AgHgSCl (Pmma)

AgHgSCl was derived from AgHgSI (Pmma) by replacing I by Cl.

Method
We optimised the atoms and lattice with plane-wave HSE06 in VASP, keeping the symmetry. For comparison we relaxed it with r2SCAN (VASP) and the machine-learned potential PET-OMat-S.

Computing times, on virtual CPUs of a shared AMD EPYC server
Method | k-points | One run
HSE06 (VASP) | 2×4×2 | not given
r2SCAN (VASP) | 3×6×3 | not given
MS2 (GPAW) | 3×6×3 | 12 min on 8 CPUs
HSEsol (VASP) | 2×3×2 | not given
G0W0@r2SCAN (VASP) | 1×3×2 | not given
evGW@r2SCAN (VASP) | 1×2×1 | not given
PET-OMat-S | n/a | under 1 s on 1 CPU
One run is the wall time to compute the 16-atom cell from scratch, at fixed geometry with those k-points, plus any analysis of its bands, orbitals and charges, which differs between methods. Semilocal runs correct the energies, forces and stresses of HSE06 (VASP) for a coarse k-mesh, and a single run's time leaves them out.

Spin-orbit coupling is left out of the properties listed below, though the crystal holds Hg. The formation energy's elemental references include the S8 molecule. The HSE06 k-mesh is coarse, which can put its gap about 0.05 eV off. A review of the runs doubts the band gap from G0W0@r2SCAN (VASP) and evGW@r2SCAN (VASP), as the step to a band edge, which was taken from another method's bands, may not hold here.

Structure
The crystal is orthorhombic, Pmma (No. 51), with a = 10.017 Å, b = 4.632 Å, c = 9.242 Å. Its sites are S 4j (0.5134, 1/2, 0.245); Ag 4i (0.0847, 0, 0.205); Cl 2e (1/4, 0, 0.452), 2e (3/4, 0, 0.012); Hg 2f (3/4, 1/2, 0.223), 2d (0, 1/2, 1/2).

Properties
Band gap (eV): HSE06 gives 2.59, r2SCAN gives 1.68
Formation energy (eV/atom): HSE06 gives −0.450, r2SCAN gives −0.456, PET-OMat-S gives −0.416
Volume per atom (Å³): HSE06 gives 26.80, r2SCAN gives 25.65, PET-OMat-S gives 27.24
Bulk modulus (GPa): PET-OMat-S gives 24
Harmonic-mean electron mass (m_e): r2SCAN gives 0.363
Harmonic-mean hole mass (m_e): r2SCAN gives 1.53

In HSE06 the valence edge is mainly S p and Ag d. evGW@r2SCAN tends to overestimate gaps. The self-consistent evGW@r2SCAN in the program VASP gives a band gap of 3.02 eV. BEEF-vdW in the program VASP disagrees on the harmonic-mean hole mass, giving 2.00 m_e. Local-orbital optB88-vdW in the program SIESTA has no result, as it relaxes the crystal to another structure.

Stability
At 0 K, PBEsol in the program VASP finds a vibration that is very soft or unstable, though BEEF-vdW in the program VASP finds no imaginary vibration at the zone centre.